Computed properties of HfCoP (P-62m)

HfCoP was modelled from NbCoP (P-62m) by replacing Nb by Hf.

Method
We optimised the atoms and lattice with plane-wave r2SCAN in our DFT code, keeping the symmetry. We then ran the hybrid HSE06 (our DFT code) on the result. For comparison we relaxed it with PBEsol (our DFT code) and the machine-learned potential MACE-MPA-0.

Computing times, on virtual CPUs of a shared AMD EPYC server
Method | k-points | One run
r2SCAN (our DFT code) | 6×6×8 | 70 s on 1 CPU
PBEsol (our DFT code) | 6×6×8 | 34 s on 1 CPU
TPSS (VASP) | 6×6×8 | not given
HSE06 (our DFT code) | 6×6×8 | 66 s on 6 CPUs
MACE-MPA-0 | n/a | under 1 s on 1 CPU
PBEsol+DMFT (w2dynamics) | 12×8×8 | not given
One run is the wall time to compute the 9-atom cell from scratch, at fixed geometry with those k-points, plus any analysis of its bands, orbitals and charges, which differs between methods. DMFT's k-points and times are for primitive cells, which can have fewer atoms, and one run covers its bands and all the iterations of its loop.

The properties listed below are for a state with no moment on Co. The formation energy's elemental references include orthorhombic P. HSE06 tends to make a metal's bands too wide and its moments too large, so a GGA is often nearer to measurement. The density of states is a broadened average over interpolated bands, and can be 20% or more from the value at the Fermi level itself.

Structure
The crystal is hexagonal (P-62m). Its primitive cell in fractional coordinates:
a, b, c = 6.195, 6.195, 3.656 Å; α, β, γ = 90°, 90°, 120°
P 0 0 0
P 0.3333 0.6667 0.5
P 0.6667 0.3333 0.5
Co 0.7507 0 0.5
Co 0.2493 0.2493 0.5
Co 0 0.7507 0.5
Hf 0.4122 0 0
Hf 0.5878 0.5878 0
Hf 0 0.4122 0

Properties
Property | r2SCAN | HSE06 | PBEsol | MACE-MPA-0
Formation energy (eV/atom) | −1.001 | n/a | −1.134 | −1.050
Volume per atom (Å³) | 13.50 | n/a | 13.29 | 13.59
Bulk modulus (GPa) | n/a | n/a | 218 | 223
Density of states at E_F (states/eV per atom) | 0.56 | 0.34 | 0.58 | n/a
Shear modulus (GPa) | n/a | n/a | 105 | 95
Debye temperature from elasticity (K) | n/a | n/a | 430 | 411

It has no band gap in r2SCAN, and the states at the Fermi level are mainly Co d. It has none in HSE06 either. Dynamical mean-field theory (PBEsol+DMFT in w2dynamics; U = 7.3 eV and J = 0.88 eV on Co d; a static U of 2 eV on P p) describes the paramagnet at 600 K. Such results depend on U and J, and some true Mott insulators stay metals. The paramagnet is a Fermi liquid. It has a mass enhancement of 1.3 and no large unscreened d moment.

Experiment
A sample of this composition has been made, with a cell that fits Pnma (Kleinke et al., 1996).

Stability
At 0 K, r2SCAN finds no imaginary vibration in a supercell of 144 atoms.